Relaxed structures: Ta2O5

In Ta2O5, one Ta atom in 8 was replaced by Nb, Sn or W. All runs used one cell of 28 atoms, in which the atoms and the lattice relaxed.

Nb substituting for Ta in Ta2O5 (Cmmm), 1 in 8, relaxed in LDA (VASP):
28
Lattice="0 7.693 0 -1.9091 -3.8465 6.4762 7.6386 -3.8465 0.0007" pbc="T T T"
O 0.955 0 0.833
O 4.773 0 0.832
O 4.774 3.846 0.828
O 0.954 3.847 0.86
Ta 6.681 -3.846 1.33
O 2.875 -1.922 1.283
O 6.681 -1.924 1.312
Ta 2.865 0 1.342
Ta 6.688 0 1.337
O 2.875 1.922 1.283
O 6.681 1.924 1.312
Ta 2.857 3.846 1.34
O 2.873 -3.846 3.237
O 6.679 -3.846 3.237
O 2.851 0 3.236
O 6.675 0 3.243
Ta 2.869 -3.846 5.131
Nb -0.956 0 5.11
Ta 2.855 0 5.132
Ta -0.954 3.847 5.128
O -0.956 -1.913 5.204
O 2.876 -1.923 5.182
O -0.956 1.913 5.204
O 2.876 1.923 5.182
O 0.956 -3.846 5.628
O 0.95 0 5.639
O 4.775 0 5.64
O 4.78 -3.847 5.651

Sn substituting for Ta in Ta2O5 (Cmmm), 1 in 8, relaxed in LDA (VASP):
28
Lattice="0 7.7148 0 -1.923 -3.8574 6.5081 7.6707 -3.8574 -0.0063" pbc="T T T"
O 0.967 0 0.831
O 4.801 3.857 0.845
O 4.781 0 0.86
O 0.965 3.857 0.887
O 6.71 -1.924 1.229
O 6.71 1.924 1.229
O 2.889 -1.927 1.327
Ta 6.705 0 1.341
O 2.889 1.927 1.327
Ta 2.889 3.857 1.35
Ta 6.718 -3.857 1.355
Ta 2.87 0 1.354
O -0.941 0 3.184
O 6.708 0 3.228
O 2.882 -3.857 3.258
O 2.852 0 3.255
Ta 2.87 -3.857 5.148
O -0.956 -1.967 5.185
O 2.847 -1.929 5.21
Sn -0.962 0 5.172
Ta 2.872 0 5.151
O 2.847 1.929 5.21
O -0.956 1.967 5.185
Ta -0.965 3.857 5.151
O 4.784 0 5.64
O 0.956 -3.857 5.692
O 4.729 -3.857 5.692
O 1.007 0 5.728

W substituting for Ta in Ta2O5 (Cmmm), 1 in 8, relaxed in LDA (VASP):
28
Lattice="0 7.6819 0 -1.9074 -3.8409 6.4682 7.6211 -3.8409 -0.0025" pbc="T T T"
O 0.951 0 0.847
O 4.779 0 0.821
O 0.951 3.841 0.792
O 4.751 3.841 0.829
Ta 6.662 -3.841 1.345
O 2.854 -1.921 1.276
O 6.677 -1.923 1.326
Ta 2.865 0 1.342
O 2.854 1.921 1.276
O 6.677 1.923 1.326
Ta 2.85 3.841 1.35
Ta 6.673 0 1.363
O 2.883 0 3.233
O -0.949 3.841 3.246
O 2.837 3.841 3.232
O 6.648 -3.841 3.277
Ta 2.857 -3.841 5.133
W -0.957 0 5.126
Ta 2.858 0 5.128
Ta -0.954 3.841 5.143
O -0.956 -1.892 5.15
O 2.857 -1.92 5.17
O -0.956 1.892 5.15
O 2.857 1.92 5.17
O 0.951 -3.841 5.631
O 4.8 -3.841 5.597
O 0.912 0 5.593
O 4.759 0 5.651
